Relaxed structures: K2Pb2Ge2O7

Films of K2Pb2Ge2O7 with (10-10) faces were cut to different thicknesses. Each has the bulk's composition, and bare surfaces. The in-plane lattice was held at the bulk's, and all atoms relaxed.

K2Pb2Ge2O7 (P-3), relaxed in HSE06:
{"group": "P-3", "cell": {"a": 5.801, "c": 8.042}, "sites": [["Ge", "2c", 0, 0, 0.2216], ["K", "2d", "1/3", "2/3", 0.4261], ["O", "1a", 0, 0, 0], ["O", "6g", 0.108, 0.3249, 0.7127], ["Pb", "2d", "1/3", "2/3", 0.8789]]}

K2Pb2Ge2O7 (P-3), relaxed in r2SCAN+rVV10:
{"group": "P-3", "cell": {"a": 5.757, "c": 7.796}, "sites": [["Ge", "2c", 0, 0, 0.2283], ["K", "2d", "1/3", "2/3", 0.4217], ["O", "1a", 0, 0, 0], ["O", "6g", 0.118, 0.3294, 0.7053], ["Pb", "2d", "1/3", "2/3", 0.8836]]}

The (10-10) surface of K2Pb2Ge2O7 (P-3), 10.0 Å film, relaxed in HSE06:
26
Lattice="5.8008 0 0 0 8.0425 0 0 0 21.3165" pbc="T T F"
O 3.353 2.138 6.594
K 5.601 3.455 6.56
Pb 0.387 7.31 6.588
O 1.68 5.615 6.996
O 4.588 6.134 7.585
Ge 2.734 1.716 8.105
Ge 2.915 6.256 8.075
O 2.247 7.945 8.081
O 1.14 2.325 8.604
O 3.843 1.964 9.45
O 2.747 5.63 9.697
K 0.041 4.693 9.819
Pb 5.748 0.985 9.918
Pb 2.953 7.058 11.399
K 2.859 3.349 11.498
O 0.154 2.412 11.62
O 4.858 6.079 11.867
O 1.761 5.717 12.713
O 0.653 0.097 13.235
Ge 5.786 1.786 13.242
Ge 0.166 6.326 13.212
O 4.113 1.909 13.732
O 1.221 2.427 14.32
Pb 2.513 0.733 14.729
O 5.348 5.905 14.722
K 3.101 4.588 14.756

The (10-10) surface of K2Pb2Ge2O7 (P-3), 10.0 Å film, relaxed in PBEsol:
26
Lattice="5.7616 0 0 0 7.9761 0 0 0 21.3165" pbc="T T F"
K 5.607 3.458 6.56
O 3.458 2.041 6.651
Pb 0.356 7.307 6.653
O 1.651 5.545 6.951
O 4.568 6.031 7.623
Ge 2.746 1.68 8.15
Ge 2.873 6.147 8.081
O 2.187 7.845 8.156
O 1.129 2.32 8.571
O 3.793 1.902 9.562
O 2.683 5.49 9.702
K 0.026 4.621 9.795
Pb 5.754 0.967 9.966
Pb 2.888 7.01 11.35
K 2.855 3.355 11.521
O 0.198 2.486 11.615
O 4.85 6.074 11.755
O 1.752 5.656 12.746
O 0.694 0.131 13.16
Ge 0.008 1.829 13.236
Ge 0.135 6.297 13.167
O 4.074 1.945 13.694
O 1.229 2.431 14.366
Pb 2.525 0.669 14.664
O 5.185 5.935 14.665
K 3.035 4.518 14.757

The (10-10) surface of K2Pb2Ge2O7 (P-3), 10.0 Å film, relaxed in r2SCAN:
26
Lattice="5.7853 0 0 0 7.9148 0 0 0 21.3165" pbc="T T F"
O 3.315 2.111 6.564
K 5.593 3.424 6.576
Pb 0.402 7.242 6.628
O 1.681 5.51 7.002
O 4.597 6.012 7.599
Ge 2.743 1.724 8.105
Ge 2.921 6.13 8.089
O 2.259 7.824 8.143
O 1.149 2.32 8.627
O 3.885 2.015 9.417
O 2.75 5.494 9.709
K 0.022 4.598 9.818
Pb 5.742 0.958 9.926
Pb 2.936 6.957 11.391
K 2.871 3.317 11.498
O 0.142 2.421 11.607
O 4.793 5.9 11.9
O 1.743 5.595 12.689
O 0.634 0.091 13.173
Ge 5.757 1.785 13.227
Ge 0.15 6.191 13.212
O 4.081 1.903 13.717
O 1.212 2.404 14.315
Pb 2.491 0.673 14.688
K 3.084 4.491 14.741
O 5.362 5.804 14.752

The (10-10) surface of K2Pb2Ge2O7 (P-3), 10.0 Å film, relaxed in r2SCAN+rVV10:
26
Lattice="5.7564 0 0 0 7.7956 0 0 0 21.3165" pbc="T T F"
O 3.271 2.094 6.552
K 5.582 3.376 6.596
Pb 0.42 7.171 6.651
O 1.693 5.427 6.986
O 4.603 5.921 7.615
Ge 2.744 1.727 8.113
Ge 2.924 6.022 8.093
O 2.262 7.712 8.185
O 1.16 2.312 8.668
O 3.916 2.036 9.39
O 2.744 5.381 9.708
K 0.014 4.536 9.828
Pb 5.728 0.936 9.944
Pb 2.907 6.859 11.372
K 2.865 3.26 11.488
O 0.134 2.415 11.608
O 4.718 5.759 11.927
O 1.719 5.484 12.649
O 0.616 0.084 13.131
Ge 5.711 1.774 13.223
Ge 0.134 6.069 13.203
O 4.032 1.875 13.702
O 1.185 2.369 14.33
Pb 2.458 0.624 14.666
K 3.053 4.42 14.72
O 5.364 5.701 14.765

The (10-10) surface of K2Pb2Ge2O7 (P-3), 15.0 Å film, relaxed in HSE06:
39
Lattice="5.8008 0 0 0 8.0425 0 0 0 26.3064" pbc="T T F"
K 5.581 3.492 6.547
Pb 0.401 7.306 6.549
O 3.337 2.181 6.591
O 1.703 5.62 6.961
O 4.603 6.144 7.57
Ge 2.926 6.272 8.045
O 2.245 7.956 8.037
Ge 2.704 1.731 8.087
O 1.087 2.304 8.559
O 3.796 1.963 9.452
O 2.751 5.672 9.674
Pb 5.698 0.952 9.844
K 0.041 4.667 9.901
Pb 2.861 7.051 11.406
O 0.206 2.341 11.523
K 2.897 3.356 11.564
O 4.437 5.721 12.162
O 1.468 5.697 12.436
Ge 5.775 6.256 13.14
O 0 0 13.153
Ge 0.026 1.786 13.167
O 4.333 2.346 13.87
O 1.364 2.321 14.145
K 2.903 4.686 14.742
O 5.595 5.701 14.784
Pb 2.94 0.991 14.9
K 5.759 3.376 16.405
Pb 0.103 7.09 16.462
O 3.05 2.371 16.632
O 2.005 6.079 16.855
O 4.713 5.739 17.748
Ge 3.096 6.311 18.22
O 3.556 0.087 18.269
Ge 2.874 1.77 18.261
O 1.198 1.898 18.737
O 4.098 2.423 19.345
O 2.464 5.862 19.715
Pb 5.4 0.737 19.758
K 0.22 4.551 19.759

The (10-10) surface of K2Pb2Ge2O7 (P-3), 15.0 Å film, relaxed in PBEsol:
39
Lattice="5.7616 0 0 0 7.9761 0 0 0 26.3064" pbc="T T F"
O 3.416 2.09 6.633
K 5.582 3.491 6.575
Pb 0.381 7.301 6.645
O 1.687 5.554 6.944
O 4.597 6.033 7.64
Ge 2.727 1.707 8.135
Ge 2.898 6.165 8.081
O 2.212 7.863 8.143
O 1.09 2.3 8.555
O 3.784 1.954 9.538
O 2.688 5.535 9.707
Pb 5.699 0.92 9.879
K 0.025 4.596 9.908
Pb 2.84 6.996 11.392
O 0.278 2.354 11.526
K 2.877 3.344 11.581
O 4.435 5.64 12.094
O 1.506 5.616 12.493
Ge 5.736 6.181 13.135
O 0 0 13.153
Ge 0.025 1.795 13.172
O 4.256 2.36 13.813
O 1.327 2.336 14.212
K 2.885 4.632 14.725
O 5.484 5.622 14.781
Pb 2.922 0.98 14.914
K 5.737 3.38 16.398
Pb 0.063 7.057 16.427
O 3.074 2.441 16.599
O 1.977 6.022 16.769
O 4.672 5.676 17.752
O 3.55 0.113 18.164
Ge 2.864 1.811 18.226
Ge 3.035 6.269 18.172
O 1.165 1.943 18.667
O 4.074 2.422 19.362
Pb 5.38 0.675 19.661
K 0.18 4.485 19.732
O 2.345 5.886 19.673

The (10-10) surface of K2Pb2Ge2O7 (P-3), 15.0 Å film, relaxed in r2SCAN:
39
Lattice="5.7853 0 0 0 7.9148 0 0 0 26.3064" pbc="T T F"
O 3.294 2.127 6.568
K 5.56 3.445 6.562
Pb 0.418 7.222 6.597
O 1.701 5.498 6.987
O 4.609 6.012 7.589
Ge 2.699 1.726 8.096
Ge 2.932 6.132 8.076
O 2.248 7.818 8.121
O 1.079 2.286 8.579
O 3.816 2.009 9.432
O 2.773 5.52 9.705
Pb 5.671 0.915 9.852
K 5.784 4.58 9.903
Pb 2.835 6.951 11.408
O 0.182 2.334 11.513
K 2.877 3.299 11.578
O 4.379 5.597 12.205
O 1.438 5.566 12.402
Ge 5.748 6.129 13.142
O 0 0 13.153
Ge 0.038 1.786 13.164
O 4.347 2.349 13.905
O 1.407 2.317 14.101
K 2.908 4.616 14.728
O 5.603 5.581 14.794
Pb 2.951 0.964 14.898
K 0.001 3.334 16.403
Pb 0.115 7 16.454
O 3.012 2.394 16.602
O 1.969 5.906 16.874
O 4.706 5.629 17.728
O 3.537 0.097 18.185
Ge 2.853 1.783 18.231
Ge 3.086 6.189 18.211
O 1.176 1.903 18.717
O 4.084 2.417 19.319
Pb 5.367 0.693 19.709
K 0.225 4.47 19.744
O 2.492 5.787 19.738

The (10-10) surface of K2Pb2Ge2O7 (P-3), 15.0 Å film, relaxed in r2SCAN+rVV10:
39
Lattice="5.7564 0 0 0 7.7956 0 0 0 26.3064" pbc="T T F"
O 3.26 2.094 6.577
K 5.543 3.39 6.578
Pb 0.425 7.14 6.634
O 1.699 5.4 6.994
O 4.602 5.91 7.616
Ge 2.688 1.716 8.119
Ge 2.924 6.013 8.098
O 2.237 7.694 8.177
O 1.069 2.266 8.61
O 3.819 2.012 9.437
O 2.764 5.4 9.725
Pb 5.644 0.885 9.877
K 5.737 4.513 9.91
Pb 2.812 6.854 11.406
O 0.178 2.321 11.516
K 2.86 3.235 11.59
O 4.339 5.493 12.21
O 1.428 5.458 12.39
Ge 5.715 6.015 13.138
O 0 0 13.153
Ge 0.042 1.781 13.168
O 4.328 2.337 13.916
O 1.417 2.303 14.096
K 2.896 4.561 14.716
O 5.579 5.475 14.79
Pb 2.944 0.942 14.9
K 0.02 3.282 16.397
Pb 0.113 6.911 16.429
O 2.993 2.396 16.582
O 1.937 5.783 16.869
O 4.688 5.53 17.696
O 3.519 0.101 18.13
Ge 2.833 1.783 18.209
Ge 3.069 6.079 18.187
O 1.155 1.886 18.69
O 4.057 2.396 19.313
Pb 5.331 0.655 19.673
K 0.214 4.405 19.728
O 2.496 5.702 19.73
